Sr3CaRh6Zn2 (R3m)

Sr3CaRh6Zn2 was derived from Sr2Rh3Zn (R-3m) by replacing 25% of the Sr by Ca in an ordered pattern.

How was it computed?
The DFT code relaxed the cell in r2SCAN, with the DFT code's soft PAW datasets, plane waves to 500 eV, Gaussian smearing of 0.1 eV. A copy was also relaxed with PBEsol and the machine-learned potential PET-OMat-S.

Computing times, on virtual CPUs of a shared AMD EPYC server
Method | k-points | One run
r2SCAN | 6×6×6 | 2.1 min on 1 CPU
PBEsol | 6×6×6 | 80 s on 1 CPU
PET-OMat-S | n/a | under 1 s on 1 CPU
One run is the wall time to compute the 12-atom cell from scratch, at fixed geometry with those k-points, plus any analysis of its bands, orbitals and charges, which differs between methods.

The density of states is a broadened average over interpolated bands, and can be 20% or more from the value at the Fermi level itself.

Where are the atoms?
{"space_group": "R3m (No. 160, hexagonal axes)", "abc_angstrom": [5.546, 5.546, 25.283], "angles": [90, 90, 120], "sites": [["Zn", "3a", 0, 0, 0], ["Zn", "3a", 0, 0, 0.4997], ["Ca", "3a", 0, 0, 0.8131], ["Sr", "3a", 0, 0, 0.3124], ["Sr", "3a", 0, 0, 0.6883], ["Sr", "3a", 0, 0, 0.1871], ["Rh", "9b", 0.5011, 0.0022, 0.2488], ["Rh", "9b", 0.1659, 0.3319, 0.0843]]}

What does the calculation predict?
Property | r2SCAN | PBEsol | PET-OMat-S
Formation energy (eV/atom) | −0.391 | −0.328 | −0.349
Volume per atom (Å³) | 18.71 | 18.24 | 19.33
Bulk modulus (GPa) | n/a | 107 | 89
Density of states within 0.4 eV of E_F (states/eV per atom) | 0.81 | 0.89 | n/a
Shear modulus (GPa) | n/a | 38 | 35
Debye temperature from elasticity (K) | n/a | 278 | 268

It has no band gap in r2SCAN, and the states at the Fermi level are mainly Rh d.

What is known of its stability?
At 0 K, r2SCAN finds no imaginary vibration at the zone centre. Its r2SCAN energy of mixing from Sr2Rh3Zn and Ca2Rh3Zn in the R-3m structure is +5 meV/atom.